Crystal record: Hf2Au2In (P42/mnm)

The starting structure is a calculated one from the Open Quantum Materials Database.

How was it computed?
The DFT code relaxed the cell in r2SCAN, with the DFT code's soft PAW datasets, plane waves to 500 eV, Gaussian smearing of 0.1 eV. A copy was also relaxed with the hybrid HSE06 and the machine-learned potential MACE-MPA-0.

Computing times, on virtual CPUs of a shared AMD EPYC server
Method | k-points | One run
r2SCAN | 4×4×5 | 2.1 min on 2 CPUs
r2SCAN+rVV10 | 4×4×5 | 64 s on 2 CPUs
HSE06 | 4×4×5 | 90 s on 16 CPUs
MACE-MPA-0 | n/a | under 1 s on 1 CPU
One run is the wall time to compute the 20-atom cell from scratch, at fixed geometry with those k-points, plus any analysis of its bands, orbitals and charges, which differs between methods.

HSE06 tends to make a metal's bands too wide and its moments too large, so a GGA is often nearer to measurement. The density of states is a broadened average over interpolated bands, and can be 20% or more from the value at the Fermi level itself.

Where are the atoms?
{"space_group": "P42/mnm (No. 136)", "abc_angstrom": [7.545, 7.545, 6.986], "angles": [90, 90, 90], "sites": [["In", "4d", 0, 0.5, 0.25], ["Hf", "4f", 0.1479, 0.1479, 0], ["Hf", "4g", 0.3041, 0.6959, 0], ["Au", "8j", 0.3706, 0.3706, 0.2064]]}

What is known of its stability?
At 0 K, PBEsol in a DFT program finds no imaginary vibration at the zone centre.

What does the calculation predict?
Property | Method and value
Formation energy (eV/atom) | r2SCAN gives −0.517, HSE06 gives −0.495, MACE-MPA-0 gives −0.450
Volume per atom (Å³) | r2SCAN gives 19.88, HSE06 gives 19.98, MACE-MPA-0 gives 20.32
Bulk modulus (GPa) | r2SCAN gives 146, MACE-MPA-0 gives 133
Density of states within 0.4 eV of E_F (states/eV per atom) | r2SCAN gives 0.52, HSE06 gives 0.42
Shear modulus (GPa) | r2SCAN gives 63, MACE-MPA-0 gives 40
Debye temperature from elasticity (K) | r2SCAN gives 257, MACE-MPA-0 gives 208

It has no band gap in r2SCAN, and the states at the Fermi level are mainly Hf d. It has none in HSE06 either.